Relaxed structures: PdNi

Films of PdNi with (10-10) faces were cut to different thicknesses. Each has the bulk's composition, and bare surfaces. Indices refer to the conventional cell of the ordered crystal (R-3m). On the cubic axes of the simpler crystal in which Ni and Pd aren't told apart, (10-10) is of the type {211}. The in-plane lattice was held at the bulk's, and all atoms relaxed.

PdNi (R-3m), spin-polarized, relaxed in LDA (Quantum ESPRESSO):
{"group": "R-3m", "cell": {"a": 2.631, "c": 12.373}, "sites": [["Ni", "3b", 0, 0, 0.5], ["Pd", "3a", 0, 0, 0]]}

The (10-10) surface of PdNi (R-3m), 3.8 Å film, spin-polarized, relaxed in LDA (Quantum ESPRESSO):
10
Lattice="12.3734 0 0 0 2.6314 0 0 0 16.0344" pbc="T T F"
Pd 4.096 1.316 6.65
Ni 10.224 1.316 6.73
Pd 8.121 0 7.059
Ni 2.082 0 7.41
Pd 0 1.316 8.017
Ni 6.187 1.316 8.017
Ni 10.291 0 8.624
Pd 4.252 0 8.976
Ni 2.15 1.316 9.305
Pd 8.278 1.316 9.385

The (10-10) surface of PdNi (R-3m), 4.6 Å film, spin-polarized, relaxed in LDA (Quantum ESPRESSO):
12
Lattice="12.3734 0 0 0 2.6314 0 0 0 16.793" pbc="T T F"
Ni 10.128 1.316 6.696
Pd 4.135 1.316 6.793
Pd 8.097 0 7.224
Ni 2.122 0 7.418
Pd 0.011 1.316 7.618
Ni 6.158 1.316 8.177
Ni 10.34 0 8.616
Pd 4.114 0 9.175
Ni 2.003 1.316 9.375
Pd 8.401 1.316 9.569
Pd 12.363 0 10
Ni 6.37 0 10.097

The (10-10) surface of PdNi (R-3m), 5.3 Å film, spin-polarized, relaxed in LDA (Quantum ESPRESSO):
14
Lattice="12.3734 0 0 0 2.6314 0 0 0 17.5516" pbc="T T F"
Pd 4.089 1.316 6.495
Ni 10.195 1.316 6.817
Ni 2.083 0 7.364
Pd 8.171 0 7.36
Pd 0.032 1.316 7.8
Ni 6.173 1.316 8.105
Pd 4.124 0 8.776
Ni 10.311 0 8.776
Ni 2.076 1.316 9.446
Pd 8.217 1.316 9.751
Pd 0.078 0 10.192
Ni 6.166 0 10.188
Ni 10.428 1.316 10.734
Pd 4.16 1.316 11.057

The (10-10) surface of PdNi (R-3m), 6.1 Å film, spin-polarized, relaxed in LDA (Quantum ESPRESSO):
16
Lattice="12.3734 0 0 0 2.6314 0 0 0 18.3102" pbc="T T F"
Pd 4.037 1.316 6.7
Pd 7.79 0 6.891
Ni 9.906 1.316 7.113
Ni 2.012 0 7.355
Pd 12.3 1.316 7.861
Ni 6.032 1.316 8.138
Ni 10.427 0 8.975
Pd 4.077 0 9.076
Pd 8.296 1.316 9.234
Ni 1.946 1.316 9.336
Ni 6.341 0 10.172
Pd 0.073 0 10.449
Ni 10.362 1.316 10.955
Ni 2.468 0 11.198
Pd 4.584 1.316 11.419
Pd 8.336 0 11.611
